Relaxed structures: AgSnSb

Films of AgSnSb with (110) faces were cut to different thicknesses. Each has the bulk's composition, and bare surfaces. Indices refer to the conventional cell of the ordered crystal (F-43m). The in-plane lattice was held at the bulk's, and all atoms relaxed.

The (110) surface of AgSnSb (F-43m), 4.8 Å film, relaxed in r2SCAN:
6
Lattice="6.8087 0 0 0 4.8145 0 0 0 15.3806" pbc="T T F"
Sn 4.89 0 6.357
Sb 1.948 0 6.461
Ag 3.375 2.407 6.951
Ag 6.779 0 8.43
Sb 5.352 2.407 8.919
Sn 1.486 2.407 9.023

The (110) surface of AgSnSb (F-43m), 4.8 Å film, relaxed in PBEsol:
6
Lattice="6.7353 0 0 0 4.7626 0 0 0 15.3806" pbc="T T F"
Sn 4.9 0 6.397
Sb 1.873 0 6.551
Ag 3.33 2.381 6.818
Ag 6.698 0 8.563
Sb 5.241 2.381 8.83
Sn 1.532 2.381 8.984

The (110) surface of AgSnSb (F-43m), 7.1 Å film, relaxed in r2SCAN:
9
Lattice="6.8087 0 0 0 4.8145 0 0 0 17.7612" pbc="T T F"
Sn 4.873 0 6.395
Sb 1.94 0 6.476
Ag 3.396 2.407 6.825
Ag 6.794 0 8.881
Sn 1.54 2.407 8.881
Sb 5.291 2.407 8.881
Ag 3.396 2.407 10.936
Sb 1.94 0 11.285
Sn 4.873 0 11.366

The (110) surface of AgSnSb (F-43m), 7.1 Å film, relaxed in PBEsol:
9
Lattice="6.7353 0 0 0 4.7626 0 0 0 17.7612" pbc="T T F"
Sb 1.837 0 6.519
Sn 4.894 0 6.455
Ag 3.357 2.381 6.788
Ag 0.006 0 8.881
Sn 1.565 2.381 8.881
Sb 5.193 2.381 8.881
Ag 3.357 2.381 10.973
Sb 1.837 0 11.242
Sn 4.894 0 11.307

The (110) surface of AgSnSb (F-43m), 9.5 Å film, relaxed in r2SCAN:
12
Lattice="6.8087 0 0 0 4.8145 0 0 0 20.1418" pbc="T T F"
Sb 1.926 0 6.318
Sn 4.844 0 6.408
Ag 3.329 2.407 6.85
Ag 0.059 0 8.452
Sb 5.311 2.407 8.88
Sn 1.553 2.407 9.009
Sn 4.958 0 11.133
Sb 1.907 0 11.262
Ag 3.463 2.407 11.689
Ag 6.733 0 13.292
Sn 1.439 2.407 13.734
Sb 5.331 2.407 13.824

The (110) surface of AgSnSb (F-43m), 9.5 Å film, relaxed in PBEsol:
12
Lattice="6.7353 0 0 0 4.7626 0 0 0 20.1418" pbc="T T F"
Sb 1.821 0 6.487
Sn 4.903 0 6.457
Ag 3.324 2.381 6.71
Ag 0.012 0 8.755
Sn 1.611 2.381 8.913
Sb 5.166 2.381 8.852
Sn 4.979 0 11.228
Sb 1.799 0 11.29
Ag 3.379 2.381 11.387
Ag 6.692 0 13.431
Sn 1.536 2.381 13.685
Sb 5.189 2.381 13.655

The (110) surface of AgSnSb (F-43m), 11.9 Å film, relaxed in r2SCAN:
15
Lattice="6.8087 0 0 0 4.8145 0 0 0 22.5224" pbc="T T F"
Sb 1.86 0 6.482
Sn 4.845 0 6.458
Ag 3.29 2.407 6.802
Ag 6.801 0 8.748
Sb 5.253 2.407 8.839
Sn 1.577 2.407 9.004
Sb 1.955 0 11.261
Sn 5.08 0 11.261
Ag 3.587 2.407 11.261
Sn 1.577 2.407 13.519
Sb 5.253 2.407 13.683
Ag 6.801 0 13.774
Ag 3.29 2.407 15.72
Sb 1.86 0 16.04
Sn 4.845 0 16.064

The (110) surface of AgSnSb (F-43m), 11.9 Å film, relaxed in PBEsol:
15
Lattice="6.7353 0 0 0 4.7626 0 0 0 22.5224" pbc="T T F"
Sb 1.784 0 6.558
Sn 4.873 0 6.553
Ag 3.279 2.381 6.77
Ag 0.01 0 8.858
Sb 5.154 2.381 8.873
Sn 1.6 2.381 8.98
Sb 1.853 0 11.261
Sn 5.043 0 11.261
Ag 3.486 2.381 11.261
Sn 1.6 2.381 13.542
Sb 5.154 2.381 13.65
Ag 0.01 0 13.664
Ag 3.279 2.381 15.752
Sb 1.784 0 15.965
Sn 4.873 0 15.97
